Relaxed structures: Zr2CS

In Zr2CS, every C atom was replaced by B, N or O. Each began in the structure of Zr2CS, and the atoms and the lattice relaxed within its symmetry.

Zr2CS (P63/mmc), relaxed in LDA (VASP):
{"group": "P6_3/mmc", "cell": {"a": 3.37, "c": 12.048}, "sites": [["C", "2a", 0, 0, 0], ["S", "2c", "1/3", "2/3", 0.25], ["Zr", "4f", "1/3", "2/3", 0.6014]]}

Zr2BS (P63/mmc), relaxed in r2SCAN (our DFT code):
{"group": "P6_3/mmc", "cell": {"a": 3.521, "c": 12.329}, "sites": [["B", "2a", 0, 0, 0], ["S", "2c", "1/3", "2/3", 0.25], ["Zr", "4f", "1/3", "2/3", 0.605]]}

Zr2BS (P63/mmc), relaxed in PBEsol (our DFT code):
{"group": "P6_3/mmc", "cell": {"a": 3.481, "c": 12.187}, "sites": [["B", "2a", 0, 0, 0], ["S", "2c", "1/3", "2/3", 0.25], ["Zr", "4f", "1/3", "2/3", 0.6066]]}

Zr2BS (P63/mmc), relaxed in LDA (VASP):
{"group": "P6_3/mmc", "cell": {"a": 3.463, "c": 12.12}, "sites": [["B", "2a", 0, 0, 0], ["S", "2c", "1/3", "2/3", 0.25], ["Zr", "4f", "1/3", "2/3", 0.6068]]}

Zr2NS (P63/mmc), relaxed in PBEsol (our DFT code):
{"group": "P6_3/mmc", "cell": {"a": 3.361, "c": 11.888}, "sites": [["N", "2a", 0, 0, 0], ["S", "2c", "1/3", "2/3", 0.25], ["Zr", "4f", "1/3", "2/3", 0.5984]]}

Zr2NS (P63/mmc), relaxed in LDA (VASP):
{"group": "P6_3/mmc", "cell": {"a": 3.345, "c": 11.826}, "sites": [["N", "2a", 0, 0, 0], ["S", "2c", "1/3", "2/3", 0.25], ["Zr", "4f", "1/3", "2/3", 0.5984]]}

Zr2OS (P63/mmc), relaxed in PBEsol (our DFT code):
{"group": "P6_3/mmc", "cell": {"a": 3.211, "c": 12.758}, "sites": [["O", "2a", 0, 0, 0], ["S", "2c", "1/3", "2/3", 0.25], ["Zr", "4f", "1/3", "2/3", 0.61]]}

Zr2OS (P63/mmc), relaxed in LDA (VASP):
{"group": "P6_3/mmc", "cell": {"a": 3.195, "c": 12.668}, "sites": [["O", "2a", 0, 0, 0], ["S", "2c", "1/3", "2/3", 0.25], ["Zr", "4f", "1/3", "2/3", 0.6094]]}

Zr2NS (P63/mmc), held on the lattice of Zr2CS, relaxed in r2SCAN (our DFT code):
{"group": "P6_3/mmc", "cell": {"a": 3.427, "c": 12.198}, "sites": [["N", "2a", 0, 0, 0], ["S", "2c", "1/3", "2/3", 0.25], ["Zr", "4f", "1/3", "2/3", 0.5966]]}

Zr2NS (P63/mmc), held on the lattice of Zr2CS, relaxed in PBEsol (our DFT code):
{"group": "P6_3/mmc", "cell": {"a": 3.386, "c": 12.105}, "sites": [["N", "2a", 0, 0, 0], ["S", "2c", "1/3", "2/3", 0.25], ["Zr", "4f", "1/3", "2/3", 0.5977]]}

Zr2NS (P63/mmc), held on the lattice of Zr2CS, relaxed in LDA (VASP):
{"group": "P6_3/mmc", "cell": {"a": 3.37, "c": 12.048}, "sites": [["N", "2a", 0, 0, 0], ["S", "2c", "1/3", "2/3", 0.25], ["Zr", "4f", "1/3", "2/3", 0.5977]]}
